Relaxed structures: Sn2Ge7C3

In Sn2Ge7C3, one C atom in 9 (site 2 of 3) was replaced by B, Si or P. All runs used one cell of 36 atoms, in which the atoms and the lattice relaxed.

Sn2Ge7C3 (Cm), relaxed in r2SCAN:
{"group": "Cm", "cell": {"a": 16.32, "b": 3.735, "c": 7.461, "beta": 102.39}, "sites": [["C", "2a", 0.0814, 0, 0.2797], ["C", "2a", 0.2278, 0.5, 0.1306], ["C", "2a", 0.3534, 0, 0.6714], ["Ge", "2a", 0.004, 0, 0.0246], ["Ge", "2a", 0.0108, 0, 0.4718], ["Ge", "2a", 0.0872, 0, 0.7894], ["Ge", "2a", 0.1532, 0.5, 0.3075], ["Ge", "2a", 0.177, 0.5, 0.8668], ["Ge", "2a", 0.4095, 0, 0.9395], ["Ge", "2a", 0.4179, 0, 0.4722], ["Sn", "2a", 0.2728, 0.5, 0.6307], ["Sn", "2a", 0.3054, 0, 0.1658]]}

Sn2Ge7C3 (started in Cm), relaxed in PBEsol (doubtful: it relaxed to a cell whose proportions differ from the given one's by over 8%):
36
Lattice="1.6535 3.7184 -7.2604 -8.1495 -1.8596 -0.0701 -1.6535 7.439 7.2615" pbc="T T T"
Ge -0.111 3.718 -5.737
C -4.654 3.719 -4.926
Sn -3.41 1.859 -4.608
Ge -6.028 3.719 -3.485
Ge 0.595 3.719 -3.415
Ge 0.595 7.438 -3.415
Ge -1.975 1.859 -2.256
Ge -1.975 5.578 -2.256
C -0.875 3.72 -2.043
C -0.875 7.439 -2.042
Sn -4.69 0 -1.252
Sn -4.69 3.719 -1.252
Sn -4.69 7.438 -1.251
C -3.491 1.859 -0.986
C -3.491 5.578 -0.985
C -3.491 9.297 -0.985
Ge -0.029 3.719 -0.189
Ge -0.029 7.438 -0.189
Ge -6.762 0 0.381
Ge -6.762 3.719 0.381
Ge -6.762 7.438 0.382
Ge -3.117 1.86 0.94
Ge -3.117 5.579 0.941
Ge -3.117 9.298 0.941
Ge -1.764 3.719 1.524
Ge -1.764 7.438 1.524
C -6.307 3.719 2.335
C -6.307 7.439 2.336
Sn -5.063 1.86 2.653
Sn -5.063 5.579 2.654
Ge -7.681 3.72 3.776
Ge -7.681 7.439 3.776
Ge -1.059 7.439 3.846
Ge -3.629 5.579 5.005
C -2.529 7.44 5.219
Ge -1.682 7.439 7.072

Sn2Ge7C3 (started in Cm), relaxed in HSE06:
36
Lattice="1.6605 3.7247 -7.2664 -8.1477 -1.8625 -0.0619 -1.6602 7.4492 7.2664" pbc="T T T"
Ge -0.11 3.724 -5.746
C -4.637 3.724 -4.919
Sn -3.4 1.862 -4.618
Ge -6.02 3.724 -3.482
Ge 0.604 3.725 -3.424
Ge 0.604 7.449 -3.424
Ge -1.986 1.862 -2.253
Ge -1.986 5.587 -2.253
C -0.867 3.725 -2.043
C -0.867 7.449 -2.043
Sn -4.695 0 -1.242
Sn -4.695 3.725 -1.242
Sn -4.695 7.449 -1.242
C -3.499 1.862 -0.981
C -3.498 5.587 -0.981
C -3.498 9.312 -0.981
Ge -0.024 3.725 -0.184
Ge -0.024 7.45 -0.184
Ge -6.766 0 0.391
Ge -6.766 3.725 0.391
Ge -6.766 7.45 0.391
Ge -3.111 1.862 0.942
Ge -3.11 5.587 0.942
Ge -3.11 9.311 0.942
Ge -1.771 3.724 1.52
Ge -1.771 7.449 1.52
C -6.298 3.724 2.348
C -6.298 7.449 2.348
Sn -5.061 1.862 2.648
Sn -5.061 5.587 2.648
Ge -7.68 3.724 3.785
Ge -7.68 7.449 3.785
Ge -1.056 7.449 3.842
Ge -3.646 5.587 5.014
C -2.527 7.449 5.223
Ge -1.684 7.45 7.083

B substituting for C (site 2 of 3) in Sn2Ge7C3 (Cm), 1 in 9, relaxed in r2SCAN:
36
Lattice="1.6677 3.707 -7.2946 -8.2418 -1.8534 -0.0752 -1.6673 7.4112 7.2933" pbc="T T T"
Ge -0.106 3.698 -5.741
C -4.719 3.711 -4.962
Sn -3.436 1.856 -4.627
Ge -6.087 3.733 -3.51
Ge 0.633 3.711 -3.436
Ge 0.598 7.427 -3.449
Ge -1.98 1.856 -2.273
Ge -2.02 5.559 -2.258
C -0.846 3.724 -2.068
C -0.877 7.419 -2.055
Sn -4.761 -0.025 -1.263
Sn -4.763 3.73 -1.269
Sn -4.757 7.414 -1.256
B -3.537 1.853 -0.982
C -3.537 5.58 -0.982
C -3.53 9.245 -0.991
Ge -0.041 3.707 -0.19
Ge -0.061 7.416 -0.18
Ge -6.839 -0.018 0.372
Ge -6.837 3.721 0.371
Ge -6.844 7.417 0.389
Ge -3.16 5.552 0.934
Ge -3.173 9.27 0.932
Ge -3.149 1.851 0.984
Ge -1.768 3.71 1.537
Ge -1.793 7.414 1.525
C -6.378 3.703 2.329
C -6.389 7.409 2.343
Sn -5.102 1.849 2.67
Sn -5.11 5.559 2.656
Ge -7.74 3.706 3.781
Ge -7.759 7.383 3.796
Ge -1.066 7.393 3.831
Ge -3.681 5.557 5.03
C -2.521 7.387 5.221
Ge -1.735 7.408 7.109

B substituting for C (site 2 of 3) in Sn2Ge7C3 (Cm), 1 in 9, relaxed in PBEsol (doubtful: it relaxed to a cell whose proportions differ from the given one's by over 8%):
36
Lattice="1.6643 3.6906 -7.2807 -8.2276 -1.8455 -0.0758 -1.6637 7.3798 7.2801" pbc="T T T"
Ge -0.102 3.68 -5.721
C -4.715 3.695 -4.955
Sn -3.441 1.848 -4.611
Ge -6.075 3.719 -3.502
Ge 0.63 3.696 -3.416
Ge 0.59 7.397 -3.43
Ge -1.968 1.848 -2.269
Ge -2.008 5.535 -2.256
C -0.854 3.708 -2.066
C -0.885 7.387 -2.053
Sn -4.74 -0.029 -1.267
Sn -4.741 3.717 -1.272
Sn -4.737 7.382 -1.258
B -3.529 1.844 -0.988
C -3.525 5.557 -0.985
C -3.518 9.204 -0.993
Ge -0.042 3.692 -0.198
Ge -0.065 7.385 -0.187
Ge -6.818 -0.019 0.367
Ge -6.816 3.705 0.366
Ge -6.824 7.386 0.385
Ge -3.162 5.527 0.932
Ge -3.178 9.232 0.932
Ge -3.152 1.842 0.979
Ge -1.759 3.693 1.541
Ge -1.787 7.383 1.53
C -6.369 3.687 2.322
C -6.382 7.377 2.338
Sn -5.1 1.841 2.67
Sn -5.109 5.535 2.656
Ge -7.724 3.691 3.775
Ge -7.745 7.349 3.792
Ge -1.07 7.359 3.835
Ge -3.667 5.533 5.019
C -2.527 7.355 5.21
Ge -1.736 7.377 7.088

B substituting for C (site 2 of 3) in Sn2Ge7C3 (Cm), 1 in 9, relaxed in HSE06:
36
Lattice="1.6664 3.6925 -7.2853 -8.2376 -1.8462 -0.0756 -1.6661 7.3831 7.2845" pbc="T T T"
Ge -0.102 3.682 -5.73
C -4.713 3.697 -4.954
Sn -3.44 1.849 -4.621
Ge -6.079 3.72 -3.504
Ge 0.631 3.697 -3.424
Ge 0.592 7.4 -3.437
Ge -1.977 1.849 -2.269
Ge -2.02 5.538 -2.255
C -0.852 3.71 -2.067
C -0.885 7.391 -2.054
Sn -4.753 -0.028 -1.263
Sn -4.754 3.719 -1.268
Sn -4.747 7.385 -1.255
B -3.539 1.845 -0.987
C -3.537 5.56 -0.984
C -3.53 9.208 -0.993
Ge -0.043 3.693 -0.195
Ge -0.065 7.388 -0.185
Ge -6.827 -0.019 0.373
Ge -6.825 3.708 0.373
Ge -6.832 7.389 0.389
Ge -3.165 5.53 0.928
Ge -3.18 9.235 0.927
Ge -3.155 1.843 0.979
Ge -1.762 3.696 1.537
Ge -1.789 7.386 1.526
C -6.37 3.689 2.329
C -6.381 7.381 2.342
Sn -5.104 1.842 2.667
Sn -5.112 5.538 2.652
Ge -7.73 3.692 3.778
Ge -7.749 7.353 3.793
Ge -1.069 7.364 3.833
Ge -3.68 5.536 5.025
C -2.527 7.358 5.213
Ge -1.737 7.38 7.095

Si substituting for C (site 2 of 3) in Sn2Ge7C3 (Cm), 1 in 9, relaxed in r2SCAN:
36
Lattice="1.6811 3.7799 -7.3267 -8.2614 -1.8889 -0.0645 -1.6832 7.5628 7.3277" pbc="T T T"
Ge -0.094 3.721 -5.752
C -4.71 3.792 -4.969
Sn -3.456 1.891 -4.679
Ge -6.136 3.839 -3.562
Ge 0.613 7.611 -3.466
Ge 0.707 3.783 -3.447
Ge -1.793 1.888 -2.431
Ge -2.027 5.693 -2.257
C -0.785 3.8 -2.093
C -0.871 7.58 -2.062
Sn -4.896 -0.244 -1.283
Sn -4.909 4.021 -1.286
Sn -4.759 7.568 -1.245
Si -3.589 1.891 -0.98
C -3.547 5.737 -0.968
C -3.526 9.39 -0.984
Ge -0.006 3.781 -0.194
Ge -0.078 7.582 -0.161
Ge -6.914 -0.032 0.401
Ge -6.926 3.819 0.402
Ge -6.88 7.562 0.394
Ge -3.169 5.67 0.953
Ge -3.175 9.45 0.952
Ge -3.076 1.889 1.249
Ge -1.77 3.837 1.541
Ge -1.85 7.559 1.528
C -6.387 3.782 2.353
C -6.39 7.552 2.362
Sn -5.163 1.897 2.732
Sn -5.133 5.668 2.666
Ge -7.756 3.785 3.817
Ge -7.806 7.506 3.78
Ge -1.046 7.514 3.816
Ge -3.695 5.658 5.047
C -2.486 7.523 5.228
Ge -1.737 7.544 7.148

Si substituting for C (site 2 of 3) in Sn2Ge7C3 (Cm), 1 in 9, relaxed in PBEsol (doubtful: it relaxed to a cell whose proportions differ from the given one's by over 8%):
36
Lattice="1.6753 3.7648 -7.3103 -8.2502 -1.8816 -0.0684 -1.6774 7.5335 7.3119" pbc="T T T"
Ge -0.09 3.699 -5.732
C -4.713 3.78 -4.967
Sn -3.471 1.885 -4.659
Ge -6.129 3.83 -3.563
Ge 0.699 3.771 -3.426
Ge 0.601 7.586 -3.447
Ge -1.77 1.881 -2.44
Ge -2.006 5.669 -2.254
C -0.797 3.8 -2.091
C -0.881 7.552 -2.06
Sn -4.88 -0.254 -1.287
Sn -4.894 4.016 -1.293
Sn -4.736 7.538 -1.247
Si -3.576 1.884 -0.993
C -3.53 5.715 -0.973
C -3.51 9.351 -0.985
Ge -0.01 3.769 -0.205
Ge -0.085 7.555 -0.169
Ge -6.898 -0.034 0.394
Ge -6.906 3.806 0.4
Ge -6.857 7.533 0.39
Ge -3.179 5.647 0.949
Ge -3.189 9.413 0.952
Ge -3.082 1.88 1.246
Ge -1.759 3.826 1.54
Ge -1.846 7.529 1.533
C -6.378 3.768 2.343
C -6.389 7.521 2.354
Sn -5.164 1.89 2.738
Sn -5.133 5.647 2.672
Ge -7.736 3.77 3.808
Ge -7.798 7.472 3.769
Ge -1.053 7.476 3.818
Ge -3.672 5.636 5.035
C -2.492 7.48 5.215
Ge -1.74 7.509 7.121

Si substituting for C (site 2 of 3) in Sn2Ge7C3 (Cm), 1 in 9, relaxed in HSE06:
36
Lattice="1.6823 3.7715 -7.3192 -8.2478 -1.8847 -0.0599 -1.684 7.5442 7.3195" pbc="T T T"
Ge -0.09 3.71 -5.744
C -4.693 3.782 -4.958
Sn -3.451 1.887 -4.675
Ge -6.12 3.831 -3.557
Ge 0.612 7.594 -3.458
Ge 0.706 3.774 -3.438
Ge -1.791 1.884 -2.425
Ge -2.023 5.677 -2.253
C -0.789 3.793 -2.092
C -0.873 7.56 -2.063
Sn -4.883 -0.25 -1.278
Sn -4.897 4.019 -1.282
Sn -4.741 7.55 -1.24
Si -3.589 1.887 -0.976
C -3.542 5.724 -0.97
C -3.521 9.366 -0.985
Ge -0.005 3.772 -0.199
Ge -0.078 7.565 -0.165
Ge -6.898 -0.032 0.405
Ge -6.909 3.811 0.408
Ge -6.862 7.544 0.396
Ge -3.169 5.656 0.949
Ge -3.175 9.428 0.949
Ge -3.074 1.884 1.252
Ge -1.766 3.83 1.538
Ge -1.85 7.541 1.527
C -6.371 3.772 2.358
C -6.374 7.535 2.365
Sn -5.16 1.892 2.731
Sn -5.129 5.654 2.663
Ge -7.74 3.776 3.819
Ge -7.791 7.487 3.779
Ge -1.049 7.495 3.816
Ge -3.693 5.645 5.042
C -2.491 7.504 5.221
Ge -1.739 7.526 7.135

P substituting for C (site 2 of 3) in Sn2Ge7C3 (Cm), 1 in 9, relaxed in r2SCAN:
36
Lattice="1.6673 3.8058 -7.3145 -8.2065 -1.9015 -0.0672 -1.6692 7.6116 7.3142" pbc="T T T"
Ge -0.104 3.748 -5.766
C -4.687 3.827 -4.976
Sn -3.471 1.903 -4.657
Ge -6.102 3.852 -3.568
Ge 0.605 7.651 -3.455
Ge 0.67 3.822 -3.444
Ge -1.725 1.901 -2.48
Ge -1.967 5.74 -2.255
C -0.816 3.885 -2.077
C -0.874 7.626 -2.057
Sn -4.871 -0.254 -1.28
Sn -4.878 4.061 -1.284
Sn -4.726 7.614 -1.242
P -3.548 1.904 -1.026
C -3.511 5.765 -0.977
C -3.503 9.459 -0.979
Ge 0 3.827 -0.199
Ge -0.054 7.629 -0.167
Ge -6.888 -0.016 0.393
Ge -6.873 3.836 0.423
Ge -6.83 7.602 0.397
Ge -3.146 5.716 0.956
Ge -3.16 9.504 0.965
Ge -3.061 1.905 1.204
Ge -1.761 3.864 1.524
Ge -1.825 7.61 1.525
C -6.33 3.811 2.362
C -6.351 7.589 2.359
Sn -5.136 1.91 2.732
Sn -5.094 5.705 2.691
Ge -7.713 3.805 3.809
Ge -7.775 7.571 3.765
Ge -1.046 7.556 3.831
Ge -3.635 5.683 5.051
C -2.495 7.515 5.239
Ge -1.703 7.573 7.132

P substituting for C (site 2 of 3) in Sn2Ge7C3 (Cm), 1 in 9, relaxed in PBEsol (doubtful: it relaxed to a cell whose proportions differ from the given one's by over 8%):
36
Lattice="1.6587 3.7919 -7.2965 -8.1913 -1.8937 -0.0728 -1.6612 7.5814 7.2947" pbc="T T T"
Ge -0.108 3.725 -5.743
C -4.693 3.823 -4.984
Sn -3.496 1.9 -4.637
Ge -6.093 3.846 -3.572
Ge 0.658 3.818 -3.423
Ge 0.592 7.626 -3.437
Ge -1.683 1.896 -2.51
Ge -1.954 5.724 -2.25
C -0.823 3.918 -2.071
C -0.885 7.593 -2.054
Sn -4.85 -0.256 -1.284
Sn -4.854 4.046 -1.296
Sn -4.709 7.582 -1.242
P -3.519 1.896 -1.054
C -3.497 5.746 -0.983
C -3.493 9.417 -0.978
Ge -0.005 3.831 -0.213
Ge -0.061 7.6 -0.174
Ge -6.879 -0.011 0.374
Ge -6.842 3.827 0.421
Ge -6.806 7.57 0.397
Ge -3.152 5.695 0.95
Ge -3.178 9.465 0.967
Ge -3.057 1.897 1.187
Ge -1.752 3.855 1.524
Ge -1.823 7.582 1.532
C -6.31 3.796 2.354
C -6.352 7.551 2.354
Sn -5.124 1.9 2.722
Sn -5.088 5.685 2.694
Ge -7.686 3.788 3.798
Ge -7.772 7.538 3.758
Ge -1.053 7.513 3.837
Ge -3.617 5.652 5.044
C -2.493 7.442 5.232
Ge -1.702 7.529 7.106

P substituting for C (site 2 of 3) in Sn2Ge7C3 (Cm), 1 in 9, relaxed in HSE06:
36
Lattice="1.6659 3.7975 -7.307 -8.1949 -1.8976 -0.0662 -1.6674 7.5952 7.3067" pbc="T T T"
Ge -0.104 3.737 -5.759
C -4.675 3.82 -4.968
Sn -3.471 1.899 -4.652
Ge -6.089 3.845 -3.565
Ge 0.665 3.814 -3.435
Ge 0.6 7.635 -3.447
Ge -1.712 1.896 -2.482
Ge -1.964 5.729 -2.25
C -0.818 3.884 -2.074
C -0.878 7.607 -2.055
Sn -4.858 -0.256 -1.278
Sn -4.865 4.054 -1.283
Sn -4.713 7.597 -1.24
P -3.542 1.9 -1.032
C -3.51 5.753 -0.979
C -3.503 9.437 -0.98
Ge 0 3.821 -0.204
Ge -0.055 7.613 -0.172
Ge -6.873 -0.015 0.395
Ge -6.855 3.829 0.427
Ge -6.812 7.585 0.401
Ge -3.149 5.704 0.952
Ge -3.164 9.482 0.961
Ge -3.062 1.901 1.199
Ge -1.759 3.857 1.522
Ge -1.824 7.594 1.526
C -6.315 3.802 2.364
C -6.338 7.572 2.361
Sn -5.131 1.906 2.73
Sn -5.091 5.693 2.69
Ge -7.697 3.796 3.807
Ge -1.05 7.539 3.833
Ge -7.762 7.554 3.763
Ge -3.63 5.668 5.049
C -2.496 7.494 5.235
Ge -1.702 7.555 7.12
